Relaxed structures: Ag3In4

In Ag3In4, every In atom was replaced by Al, Ga or Sn. Each began in the structure of Ag3In4, and the atoms and the lattice relaxed within its symmetry.

Ag3In4 (Amm2), relaxed in r2SCAN (our DFT code):
{"group": "Amm2", "cell": {"a": 3.413, "b": 4.7, "c": 18.986}, "sites": [["Ag", "2a", 0, 0, 0.861], ["Ag", "2b", 0.5, 0, 0.5799], ["Ag", "2b", 0.5, 0, 0.9847], ["In", "2a", 0, 0, 0.1125], ["In", "2a", 0, 0, 0.4501], ["In", "2a", 0, 0, 0.7129], ["In", "2b", 0.5, 0, 0.299]]}

Ag3In4 (Amm2), relaxed in PBE (our DFT code):
{"group": "Amm2", "cell": {"a": 3.458, "b": 4.762, "c": 19.278}, "sites": [["Ag", "2a", 0, 0, 0.8612], ["Ag", "2b", 0.5, 0, 0.58], ["Ag", "2b", 0.5, 0, 0.9841], ["In", "2a", 0, 0, 0.1119], ["In", "2a", 0, 0, 0.4507], ["In", "2a", 0, 0, 0.713], ["In", "2b", 0.5, 0, 0.2991]]}

Ag3Al4 (Amm2), unstable to distortion according to a learned potential, relaxed in PBEsol (VASP):
{"group": "Amm2", "cell": {"a": 2.995, "b": 4.38, "c": 17.764}, "sites": [["Ag", "2a", 0, 0, 0.8549], ["Ag", "2b", 0.5, 0, 0.5871], ["Ag", "2b", 0.5, 0, 0.9891], ["Al", "2a", 0, 0, 0.1237], ["Al", "2a", 0, 0, 0.445], ["Al", "2a", 0, 0, 0.7137], ["Al", "2b", 0.5, 0, 0.2865]]}

Ag3Al4 (Amm2), unstable to distortion according to a learned potential, relaxed in PBE (our DFT code):
{"group": "Amm2", "cell": {"a": 3.031, "b": 4.438, "c": 18.062}, "sites": [["Ag", "2a", 0, 0, 0.8546], ["Ag", "2b", 0.5, 0, 0.5876], ["Ag", "2b", 0.5, 0, 0.9894], ["Al", "2a", 0, 0, 0.1255], ["Al", "2a", 0, 0, 0.4438], ["Al", "2a", 0, 0, 0.714], ["Al", "2b", 0.5, 0, 0.285]]}

Ag3Ga4 (Amm2), relaxed in PBEsol (VASP):
{"group": "Amm2", "cell": {"a": 3.081, "b": 4.395, "c": 17.815}, "sites": [["Ag", "2a", 0, 0, 0.8557], ["Ag", "2b", 0.5, 0, 0.5855], ["Ag", "2b", 0.5, 0, 0.9883], ["Ga", "2a", 0, 0, 0.125], ["Ga", "2a", 0, 0, 0.4455], ["Ga", "2a", 0, 0, 0.7126], ["Ga", "2b", 0.5, 0, 0.2873]]}

Ag3Ga4 (Amm2), relaxed in PBE (our DFT code):
{"group": "Amm2", "cell": {"a": 3.137, "b": 4.496, "c": 18.326}, "sites": [["Ag", "2a", 0, 0, 0.856], ["Ag", "2b", 0.5, 0, 0.5852], ["Ag", "2b", 0.5, 0, 0.9884], ["Ga", "2a", 0, 0, 0.1255], ["Ga", "2a", 0, 0, 0.4453], ["Ga", "2a", 0, 0, 0.7129], ["Ga", "2b", 0.5, 0, 0.2868]]}

Ag3Sn4 (Amm2), relaxed in PBEsol (VASP):
{"group": "Amm2", "cell": {"a": 3.214, "b": 4.525, "c": 21.377}, "sites": [["Ag", "2a", 0, 0, 0.8641], ["Ag", "2b", 0.5, 0, 0.5691], ["Ag", "2b", 0.5, 0, 0.9866], ["Sn", "2a", 0, 0, 0.1128], ["Sn", "2a", 0, 0, 0.4473], ["Sn", "2a", 0, 0, 0.716], ["Sn", "2b", 0.5, 0, 0.3041]]}

Ag3Sn4 (Amm2), relaxed in PBE (our DFT code):
{"group": "Amm2", "cell": {"a": 3.279, "b": 4.623, "c": 21.819}, "sites": [["Ag", "2a", 0, 0, 0.8637], ["Ag", "2b", 0.5, 0, 0.5697], ["Ag", "2b", 0.5, 0, 0.9872], ["Sn", "2a", 0, 0, 0.1131], ["Sn", "2a", 0, 0, 0.4468], ["Sn", "2a", 0, 0, 0.7161], ["Sn", "2b", 0.5, 0, 0.3035]]}

Ag3Sn4 (Amm2), held on the lattice of Ag3In4, relaxed in r2SCAN (our DFT code):
{"group": "Amm2", "cell": {"a": 3.412, "b": 4.702, "c": 18.978}, "sites": [["Ag", "2a", 0, 0, 0.8625], ["Ag", "2b", 0.5, 0, 0.5768], ["Ag", "2b", 0.5, 0, 0.9857], ["Sn", "2a", 0, 0, 0.114], ["Sn", "2a", 0, 0, 0.4486], ["Sn", "2a", 0, 0, 0.7128], ["Sn", "2b", 0.5, 0, 0.2996]]}

Ag3Sn4 (Amm2), held on the lattice of Ag3In4, relaxed in PBEsol (VASP):
{"group": "Amm2", "cell": {"a": 3.366, "b": 4.661, "c": 18.792}, "sites": [["Ag", "2a", 0, 0, 0.8626], ["Ag", "2b", 0.5, 0, 0.5778], ["Ag", "2b", 0.5, 0, 0.9853], ["Sn", "2a", 0, 0, 0.1134], ["Sn", "2a", 0, 0, 0.4496], ["Sn", "2a", 0, 0, 0.7132], ["Sn", "2b", 0.5, 0, 0.2981]]}

Ag3Sn4 (Amm2), held on the lattice of Ag3In4, relaxed in PBE (our DFT code):
{"group": "Amm2", "cell": {"a": 3.458, "b": 4.764, "c": 19.272}, "sites": [["Ag", "2a", 0, 0, 0.8626], ["Ag", "2b", 0.5, 0, 0.5777], ["Ag", "2b", 0.5, 0, 0.9855], ["Sn", "2a", 0, 0, 0.1131], ["Sn", "2a", 0, 0, 0.4495], ["Sn", "2a", 0, 0, 0.7132], ["Sn", "2b", 0.5, 0, 0.2983]]}
